Relaxed structures: Mg2Zn6S5Se3

In Mg2Zn6S5Se3, one Zn atom in 18 (site 3 of 6) was replaced by Cu or Ga. All runs used one cell of 48 atoms, in which the atoms and the lattice relaxed.

Mg2Zn6S5Se3 (P3m1), relaxed in r2SCAN+D3(BJ):
{"group": "P3m1", "cell": {"a": 3.907, "c": 25.628}, "sites": [["Mg", "1c", "2/3", "1/3", 0.1301], ["Mg", "1c", "2/3", "1/3", 0.3771], ["S", "1b", "1/3", "2/3", 0.3447], ["S", "1b", "1/3", "2/3", 0.7199], ["S", "1c", "2/3", "1/3", 0.2254], ["S", "1c", "2/3", "1/3", 0.4724], ["S", "1c", "2/3", "1/3", 0.839], ["Se", "1a", 0, 0, 0.0902], ["Se", "1a", 0, 0, 0.5957], ["Se", "1b", "1/3", "2/3", 0.9618], ["Zn", "1a", 0, 0, 0.5006], ["Zn", "1a", 0, 0, 0.9954], ["Zn", "1b", "1/3", "2/3", 0.2541], ["Zn", "1b", "1/3", "2/3", 0.6295], ["Zn", "1b", "1/3", "2/3", 0.8666], ["Zn", "1c", "2/3", "1/3", 0.748]]}

Cu substituting for Zn (site 3 of 6) in Mg2Zn6S5Se3 (P3m1), 1 in 18, relaxed in r2SCAN:
{"group": "P31m", "cell": {"a": 6.783, "c": 25.791}, "sites": [["Cu", "1a", 0, 0, 0.8648], ["Mg", "3c", 0, 0.6667, 0.3773], ["Mg", "3c", 0, 0.6667, 0.1301], ["S", "1a", 0, 0, 0.3445], ["S", "1a", 0, 0, 0.72], ["S", "2b", "1/3", "2/3", 0.3445], ["S", "2b", "1/3", "2/3", 0.7203], ["S", "3c", 0, 0.6666, 0.2251], ["S", "3c", 0, 0.6667, 0.4724], ["S", "3c", 0, 0.6711, 0.8394], ["Se", "1a", 0, 0, 0.9592], ["Se", "2b", "1/3", "2/3", 0.9614], ["Se", "3c", 0, 0.3333, 0.0898], ["Se", "3c", 0, 0.3334, 0.5959], ["Zn", "1a", 0, 0, 0.2542], ["Zn", "1a", 0, 0, 0.63], ["Zn", "2b", "1/3", "2/3", 0.2543], ["Zn", "2b", "1/3", "2/3", 0.6301], ["Zn", "2b", "1/3", "2/3", 0.8654], ["Zn", "3c", 0, 0.3296, 0.9952], ["Zn", "3c", 0, 0.3334, 0.5011], ["Zn", "3c", 0, 0.6671, 0.749]]}

Cu substituting for Zn (site 3 of 6) in Mg2Zn6S5Se3 (P3m1), 1 in 18, relaxed in PBEsol:
{"group": "P31m", "cell": {"a": 6.739, "c": 25.706}, "sites": [["Cu", "1a", 0, 0, 0.8642], ["Mg", "3c", 0, 0.6667, 0.378], ["Mg", "3c", 0, 0.6668, 0.1303], ["S", "1a", 0, 0, 0.3443], ["S", "1a", 0, 0, 0.7202], ["S", "2b", "1/3", "2/3", 0.3444], ["S", "2b", "1/3", "2/3", 0.7205], ["S", "3c", 0, 0.6666, 0.2256], ["S", "3c", 0, 0.6667, 0.4733], ["S", "3c", 0, 0.6727, 0.8393], ["Se", "1a", 0, 0, 0.9578], ["Se", "2b", "1/3", "2/3", 0.9605], ["Se", "3c", 0, 0.3333, 0.0888], ["Se", "3c", 0, 0.3334, 0.5962], ["Zn", "1a", 0, 0, 0.2543], ["Zn", "1a", 0, 0, 0.6306], ["Zn", "2b", "1/3", "2/3", 0.2543], ["Zn", "2b", "1/3", "2/3", 0.6307], ["Zn", "2b", "1/3", "2/3", 0.8646], ["Zn", "3c", 0, 0.329, 0.9944], ["Zn", "3c", 0, 0.3334, 0.5016], ["Zn", "3c", 0, 0.667, 0.7491]]}

Cu substituting for Zn (site 3 of 6) in Mg2Zn6S5Se3 (P3m1), 1 in 18, relaxed in r2SCAN+D3(BJ):
{"group": "P31m", "cell": {"a": 6.745, "c": 25.664}, "sites": [["Cu", "1a", 0, 0, 0.8647], ["Mg", "3c", 0, 0.6667, 0.3775], ["Mg", "3c", 0, 0.6668, 0.1302], ["S", "1a", 0, 0, 0.3445], ["S", "1a", 0, 0, 0.7201], ["S", "2b", "1/3", "2/3", 0.3445], ["S", "2b", "1/3", "2/3", 0.7204], ["S", "3c", 0, 0.6666, 0.2252], ["S", "3c", 0, 0.6667, 0.4725], ["S", "3c", 0, 0.6713, 0.8395], ["Se", "1a", 0, 0, 0.959], ["Se", "2b", "1/3", "2/3", 0.9612], ["Se", "3c", 0, 0.3333, 0.0897], ["Se", "3c", 0, 0.3334, 0.5959], ["Zn", "1a", 0, 0, 0.2542], ["Zn", "1a", 0, 0, 0.6301], ["Zn", "2b", "1/3", "2/3", 0.2542], ["Zn", "2b", "1/3", "2/3", 0.6302], ["Zn", "2b", "1/3", "2/3", 0.8653], ["Zn", "3c", 0, 0.3295, 0.9951], ["Zn", "3c", 0, 0.3334, 0.5011], ["Zn", "3c", 0, 0.667, 0.749]]}

Ga substituting for Zn (site 3 of 6) in Mg2Zn6S5Se3 (P3m1), 1 in 18, spin-polarized, relaxed in r2SCAN:
{"group": "P31m", "cell": {"a": 6.835, "c": 25.756}, "sites": [["Ga", "1a", 0, 0, 0.8636], ["Mg", "3c", 0, 0.6666, 0.3769], ["Mg", "3c", 0, 0.6667, 0.1308], ["S", "1a", 0, 0, 0.3451], ["S", "1a", 0, 0, 0.721], ["S", "2b", "1/3", "2/3", 0.345], ["S", "2b", "1/3", "2/3", 0.7183], ["S", "3c", 0, 0.6457, 0.8376], ["S", "3c", 0, 0.6662, 0.4723], ["S", "3c", 0, 0.6668, 0.226], ["Se", "1a", 0, 0, 0.9634], ["Se", "2b", "1/3", "2/3", 0.9628], ["Se", "3c", 0, 0.332, 0.5954], ["Se", "3c", 0, 0.3335, 0.0914], ["Zn", "1a", 0, 0, 0.2546], ["Zn", "1a", 0, 0, 0.63], ["Zn", "2b", "1/3", "2/3", 0.2545], ["Zn", "2b", "1/3", "2/3", 0.6279], ["Zn", "2b", "1/3", "2/3", 0.8675], ["Zn", "3c", 0, 0.3326, 0.5002], ["Zn", "3c", 0, 0.3347, 0.9965], ["Zn", "3c", 0, 0.6625, 0.7467]]}

Ga substituting for Zn (site 3 of 6) in Mg2Zn6S5Se3 (P3m1), 1 in 18, spin-polarized, relaxed in PBEsol:
{"group": "P31m", "cell": {"a": 6.795, "c": 25.659}, "sites": [["Ga", "1a", 0, 0, 0.8634], ["Mg", "3c", 0, 0.6666, 0.3775], ["Mg", "3c", 0, 0.6667, 0.1311], ["S", "1a", 0, 0, 0.345], ["S", "1a", 0, 0, 0.721], ["S", "2b", "1/3", "2/3", 0.3449], ["S", "2b", "1/3", "2/3", 0.7186], ["S", "3c", 0, 0.6483, 0.8373], ["S", "3c", 0, 0.6662, 0.4731], ["S", "3c", 0, 0.6668, 0.2265], ["Se", "1a", 0, 0, 0.9628], ["Se", "2b", "1/3", "2/3", 0.9621], ["Se", "3c", 0, 0.332, 0.5957], ["Se", "3c", 0, 0.3334, 0.0904], ["Zn", "1a", 0, 0, 0.2547], ["Zn", "1a", 0, 0, 0.6301], ["Zn", "2b", "1/3", "2/3", 0.2546], ["Zn", "2b", "1/3", "2/3", 0.6282], ["Zn", "2b", "1/3", "2/3", 0.867], ["Zn", "3c", 0, 0.3327, 0.5005], ["Zn", "3c", 0, 0.3349, 0.9959], ["Zn", "3c", 0, 0.663, 0.7464]]}

Ga substituting for Zn (site 3 of 6) in Mg2Zn6S5Se3 (P3m1), 1 in 18, spin-polarized, relaxed in r2SCAN+D3(BJ):
{"group": "P31m", "cell": {"a": 6.798, "c": 25.624}, "sites": [["Ga", "1a", 0, 0, 0.8635], ["Mg", "3c", 0, 0.6665, 0.377], ["Mg", "3c", 0, 0.6667, 0.1309], ["S", "1a", 0, 0, 0.3452], ["S", "1a", 0, 0, 0.7211], ["S", "2b", "1/3", "2/3", 0.3451], ["S", "2b", "1/3", "2/3", 0.7184], ["S", "3c", 0, 0.646, 0.8376], ["S", "3c", 0, 0.6662, 0.4723], ["S", "3c", 0, 0.6668, 0.2261], ["Se", "1a", 0, 0, 0.9632], ["Se", "2b", "1/3", "2/3", 0.9628], ["Se", "3c", 0, 0.3319, 0.5953], ["Se", "3c", 0, 0.3334, 0.0913], ["Zn", "1a", 0, 0, 0.2545], ["Zn", "1a", 0, 0, 0.6301], ["Zn", "2b", "1/3", "2/3", 0.2545], ["Zn", "2b", "1/3", "2/3", 0.6279], ["Zn", "2b", "1/3", "2/3", 0.8675], ["Zn", "3c", 0, 0.3326, 0.5002], ["Zn", "3c", 0, 0.3345, 0.9965], ["Zn", "3c", 0, 0.6626, 0.7467]]}
